Relaxed structures: TbMnSb2

Biaxial strain was applied to TbMnSb2 in the (001) plane. Positive strain is tensile. Indices refer to the conventional cell of the ordered crystal (P4/nmm). The atoms and the rest of the lattice relaxed, so that the only stress is the imposed one.

TbMnSb2 (P4/nmm), spin-polarized, relaxed in r2SCAN (doubtful: the run may have ended in a false, metastable or unconverged electronic or spin state):
{"group": "P4/nmm", "origin": 2, "cell": {"a": 4.327, "c": 10.538}, "sites": [["Mn", "2a", 0.25, 0.75, 0], ["Sb", "2b", 0.25, 0.75, 0.5], ["Sb", "2c", 0.25, 0.25, 0.1628], ["Tb", "2c", 0.25, 0.25, 0.7262]]}

TbMnSb2 (P4/nmm), -1.2% biaxial strain in the (001) plane, spin-polarized, relaxed in PBEsol:
{"group": "P4/nmm", "origin": 2, "cell": {"a": 4.196, "c": 10.011}, "sites": [["Mn", "2a", 0.25, 0.75, 0], ["Sb", "2b", 0.25, 0.75, 0.5], ["Sb", "2c", 0.25, 0.25, 0.1624], ["Tb", "2c", 0.25, 0.25, 0.74]]}

TbMnSb2 (P4/nmm), -1.2% biaxial strain in the (001) plane, spin-polarized, relaxed in r2SCAN (doubtful: the cells may be in different spin or electronic states, so their differences needn't come from the stated change):
{"group": "P4/nmm", "origin": 2, "cell": {"a": 4.274, "c": 10.591}, "sites": [["Mn", "2a", 0.25, 0.75, 0], ["Sb", "2b", 0.25, 0.75, 0.5], ["Sb", "2c", 0.25, 0.25, 0.1644], ["Tb", "2c", 0.25, 0.25, 0.726]]}

TbMnSb2 (P4/nmm), +1.2% biaxial strain in the (001) plane, spin-polarized, relaxed in PBEsol:
{"group": "P4/nmm", "origin": 2, "cell": {"a": 4.298, "c": 9.792}, "sites": [["Mn", "2a", 0.25, 0.75, 0], ["Sb", "2b", 0.25, 0.75, 0.5], ["Sb", "2c", 0.25, 0.25, 0.1614], ["Tb", "2c", 0.25, 0.25, 0.7424]]}

TbMnSb2 (P4/nmm), +1.2% biaxial strain in the (001) plane, spin-polarized, relaxed in r2SCAN (doubtful: the cells may be in different spin or electronic states, so their differences needn't come from the stated change):
{"group": "P4/nmm", "origin": 2, "cell": {"a": 4.378, "c": 10.416}, "sites": [["Mn", "2a", 0.25, 0.75, 0], ["Sb", "2b", 0.25, 0.75, 0.5], ["Sb", "2c", 0.25, 0.25, 0.1629], ["Tb", "2c", 0.25, 0.25, 0.726]]}

TbMnSb2 (P4/nmm), +2.4% biaxial strain in the (001) plane, spin-polarized, relaxed in PBEsol:
{"group": "P4/nmm", "origin": 2, "cell": {"a": 4.349, "c": 9.686}, "sites": [["Mn", "2a", 0.25, 0.75, 0], ["Sb", "2b", 0.25, 0.75, 0.5], ["Sb", "2c", 0.25, 0.25, 0.1604], ["Tb", "2c", 0.25, 0.25, 0.7439]]}

TbMnSb2 (P4/nmm), +2.4% biaxial strain in the (001) plane, spin-polarized, relaxed in r2SCAN (doubtful: the cells may be in different spin or electronic states, so their differences needn't come from the stated change):
{"group": "P4/nmm", "origin": 2, "cell": {"a": 4.43, "c": 10.327}, "sites": [["Mn", "2a", 0.25, 0.75, 0], ["Sb", "2b", 0.25, 0.75, 0.5], ["Sb", "2c", 0.25, 0.25, 0.162], ["Tb", "2c", 0.25, 0.25, 0.7259]]}

TbMnSb2 (P4/nmm), +2.4% biaxial strain in the (001) plane, other dimensions held, spin-polarized, relaxed in PBEsol:
{"group": "P4/nmm", "origin": 2, "cell": {"a": 4.349, "c": 9.9}, "sites": [["Mn", "2a", 0.25, 0.75, 0], ["Sb", "2b", 0.25, 0.75, 0.5], ["Sb", "2c", 0.25, 0.25, 0.1594], ["Tb", "2c", 0.25, 0.25, 0.7412]]}

TbMnSb2 (P4/nmm), +2.4% biaxial strain in the (001) plane, other dimensions held, spin-polarized, relaxed in r2SCAN (doubtful: the cells may be in different spin or electronic states, so their differences needn't come from the stated change):
{"group": "P4/nmm", "origin": 2, "cell": {"a": 4.43, "c": 10.533}, "sites": [["Mn", "2a", 0.25, 0.75, 0], ["Sb", "2b", 0.25, 0.75, 0.5], ["Sb", "2c", 0.25, 0.25, 0.1599], ["Tb", "2c", 0.25, 0.25, 0.7244]]}
